Relaxed structures: Si

In pure Si, one Si atom in 36 (site 6 of 9) was replaced by C, P or Ga. All runs used one cell of 36 atoms, in which the atoms and the lattice relaxed.

C substituting for Si (site 6 of 9) in Si (P21/m), 1 in 36, relaxed in r2SCAN:
36
Lattice="-6.5531 3.8063 0.0466 6.5531 3.8063 -0.0466 2.2492 -3.8063 -14.4578" pbc="T T T"
Si 7.123 0.952 -13.357
Si 3.937 -0.952 -13.275
Si 0.57 0.952 -13.31
Si 3.927 2.855 -13.12
Si 1.71 -0.952 -12.605
Si 1.66 2.855 -12.522
Si 5.013 0.904 -12.355
Si -1.54 1 -12.309
Si 1.722 -0.952 -10.294
Si 1.565 2.855 -10.185
Si 5.179 0.71 -9.977
Si -1.374 1.194 -9.931
Si -0.421 -0.952 -9.351
Si 2.817 0.918 -9.42
Si -3.737 0.985 -9.374
C -0.329 2.855 -9.348
Si 0.34 2.855 -7.477
Si 1.793 0.967 -7.305
Si 1.793 4.743 -7.305
Si 0.424 -0.952 -7.205
Si -0.555 2.855 -5.185
Si 2.642 0.976 -5.141
Si 6.049 2.855 -5.094
Si 2.642 4.734 -5.141
Si -2.782 2.855 -4.425
Si 3.809 2.855 -4.444
Si 0.503 0.98 -4.195
Si 0.503 4.73 -4.195
Si 3.818 2.855 -2.083
Si -2.764 2.855 -2.03
Si 0.53 0.957 -1.861
Si 0.53 4.752 -1.861
Si -1.694 0.956 -1.19
Si 1.674 2.855 -1.153
Si -1.694 4.754 -1.19
Si -4.9 2.855 -1.031

C substituting for Si (site 6 of 9) in Si (P21/m), 1 in 36, relaxed in PBEsol:
36
Lattice="-6.5388 3.7992 0.0424 6.5388 3.7992 -0.0424 2.2353 -3.7992 -14.4143" pbc="T T T"
Si 0.552 0.948 -13.275
Si 7.091 0.951 -13.317
Si 3.925 -0.95 -13.232
Si 3.908 2.849 -13.06
Si 1.697 -0.95 -12.577
Si 1.638 2.849 -12.485
Si 4.992 0.901 -12.301
Si -1.547 0.999 -12.259
Si 1.707 -0.95 -10.267
Si 1.541 2.849 -10.148
Si 5.169 0.699 -9.935
Si -1.37 1.201 -9.893
Si 2.808 0.919 -9.404
Si -3.73 0.981 -9.361
Si -0.434 -0.95 -9.324
C -0.338 2.849 -9.314
Si 0.336 2.849 -7.455
Si 1.784 0.966 -7.293
Si 1.784 4.732 -7.293
Si 0.422 -0.95 -7.181
Si -0.55 2.849 -5.174
Si 2.635 0.975 -5.132
Si 6.041 2.849 -5.07
Si 2.635 4.724 -5.132
Si -2.777 2.849 -4.423
Si 3.802 2.849 -4.438
Si 0.503 0.981 -4.177
Si 0.503 4.718 -4.177
Si 3.812 2.849 -2.087
Si -2.764 2.849 -2.037
Si 0.53 0.955 -1.844
Si 0.53 4.744 -1.844
Si -1.696 0.956 -1.193
Si -1.696 4.743 -1.193
Si 1.678 2.849 -1.147
Si -4.887 2.849 -1.017

P substituting for Si (site 6 of 9) in Si (P21/m), 1 in 36, relaxed in r2SCAN:
36
Lattice="-6.5974 3.8712 0.0323 6.5974 3.8712 -0.0323 2.2323 -3.8712 -14.5159" pbc="T T T"
Si 0.548 0.966 -13.369
Si 7.145 0.97 -13.402
Si 3.921 -0.968 -13.318
Si 3.923 2.903 -13.278
Si 1.676 -0.968 -12.665
Si 1.663 2.903 -12.65
Si 4.986 0.954 -12.478
Si -1.612 0.981 -12.445
Si 1.687 -0.968 -10.347
Si 1.729 2.903 -10.322
Si -1.591 0.963 -10.066
Si 5.006 0.972 -10.098
Si 2.724 0.939 -9.459
Si -0.45 -0.968 -9.368
Si -3.873 0.996 -9.426
P -0.435 2.903 -9.396
Si 1.794 0.956 -7.301
Si 1.794 4.851 -7.301
Si 0.418 -0.968 -7.211
Si 0.45 2.903 -7.245
Si 2.688 0.976 -5.138
Si -0.513 2.903 -5.067
Si 6.101 2.903 -5.072
Si 2.688 4.831 -5.138
Si -2.78 2.903 -4.423
Si 3.834 2.903 -4.45
Si 0.534 0.971 -4.186
Si 0.534 4.836 -4.186
Si 3.853 2.903 -2.071
Si -2.751 2.903 -2.034
Si 0.553 0.971 -1.856
Si 0.553 4.836 -1.856
Si -1.693 0.967 -1.204
Si 1.687 2.903 -1.152
Si -1.693 4.839 -1.204
Si -4.917 2.903 -1.104

P substituting for Si (site 6 of 9) in Si (P21/m), 1 in 36, relaxed in PBEsol:
36
Lattice="-6.584 3.8659 0.0314 6.584 3.8659 -0.0314 2.2259 -3.8659 -14.471" pbc="T T T"
Si 7.123 0.968 -13.363
Si 3.914 -0.966 -13.275
Si 0.539 0.965 -13.331
Si 3.916 2.899 -13.228
Si 1.669 -0.966 -12.638
Si 1.654 2.899 -12.618
Si -1.612 0.981 -12.4
Si 4.972 0.952 -12.431
Si 1.68 -0.966 -10.321
Si 1.724 2.899 -10.291
Si 4.999 0.967 -10.061
Si -1.585 0.966 -10.03
Si 2.719 0.936 -9.434
Si -3.865 0.997 -9.403
P -0.432 2.899 -9.363
Si -0.449 -0.966 -9.336
Si 1.787 0.953 -7.283
Si 1.787 4.846 -7.283
Si 0.417 -0.966 -7.182
Si 0.453 2.899 -7.219
Si 2.681 0.975 -5.125
Si 2.681 4.824 -5.125
Si -0.512 2.899 -5.047
Si 6.089 2.899 -5.048
Si -2.777 2.899 -4.416
Si 3.824 2.899 -4.442
Si 0.532 0.97 -4.169
Si 0.532 4.829 -4.169
Si 3.847 2.899 -2.073
Si -2.745 2.899 -2.036
Si 0.553 0.969 -1.84
Si 0.553 4.83 -1.84
Si -1.695 0.966 -1.206
Si -1.695 4.833 -1.206
Si -4.903 2.899 -1.096
Si 1.69 2.899 -1.148

Ga substituting for Si (site 6 of 9) in Si (P21/m), 1 in 36, relaxed in r2SCAN:
36
Lattice="-6.6558 3.8301 -0.0215 6.6558 3.8301 0.0215 2.133 -3.8301 -14.6559" pbc="T T T"
Si 0.428 0.958 -13.519
Si 7.084 0.957 -13.498
Si 3.835 2.873 -13.47
Si 3.836 -0.958 -13.437
Si 1.579 -0.958 -12.776
Si 1.589 2.873 -12.781
Si -1.753 0.945 -12.604
Si 4.903 0.97 -12.583
Si 1.561 2.873 -10.466
Si 1.578 -0.958 -10.445
Si -1.766 0.935 -10.235
Si 4.89 0.98 -10.213
Si -4.016 0.936 -9.586
Si 2.639 0.979 -9.564
Si -0.584 -0.958 -9.47
Ga -0.627 2.873 -9.423
Si 0.355 -0.958 -7.3
Si 1.789 0.968 -7.345
Si 0.344 2.873 -7.261
Si 1.789 4.777 -7.345
Si 2.724 0.946 -5.182
Si 2.724 4.799 -5.182
Si -0.487 2.873 -5.065
Si 6.144 2.873 -5.07
Si -2.766 2.873 -4.468
Si 3.866 2.873 -4.456
Si 0.569 0.95 -4.201
Si 0.569 4.795 -4.201
Si -2.769 2.873 -2.083
Si 3.88 2.873 -2.062
Si 0.56 0.954 -1.876
Si 0.56 4.791 -1.876
Si -1.697 0.956 -1.222
Si -4.945 2.873 -1.175
Si -1.697 4.789 -1.222
Si 1.704 2.873 -1.14

Ga substituting for Si (site 6 of 9) in Si (P21/m), 1 in 36, relaxed in PBEsol:
36
Lattice="-6.646 3.8196 -0.025 6.646 3.8196 0.025 2.122 -3.8196 -14.6184" pbc="T T T"
Si 0.415 0.956 -13.486
Si 7.061 0.954 -13.461
Si 3.827 -0.955 -13.398
Si 3.826 2.865 -13.433
Si 1.58 2.865 -12.754
Si 1.57 -0.955 -12.749
Si -1.758 0.941 -12.565
Si 4.888 0.969 -12.54
Si 1.568 -0.955 -10.418
Si 1.538 2.865 -10.439
Si -1.768 0.933 -10.203
Si 4.878 0.977 -10.178
Si -4.017 0.93 -9.569
Si 2.629 0.98 -9.544
Si -0.589 -0.955 -9.444
Ga -0.641 2.865 -9.395
Si 0.352 -0.955 -7.281
Si 1.783 0.965 -7.33
Si 1.783 4.764 -7.33
Si 0.342 2.865 -7.242
Si 2.719 0.942 -5.174
Si 2.719 4.787 -5.174
Si -0.485 2.865 -5.05
Si 6.133 2.865 -5.053
Si -2.761 2.865 -4.463
Si 3.857 2.865 -4.448
Si 0.571 0.946 -4.188
Si 0.571 4.783 -4.188
Si -2.763 2.865 -2.088
Si 3.873 2.865 -2.064
Si 0.559 0.952 -1.864
Si 0.559 4.778 -1.864
Si -1.698 0.953 -1.222
Si -4.932 2.865 -1.174
Si -1.698 4.776 -1.222
Si 1.707 2.865 -1.134
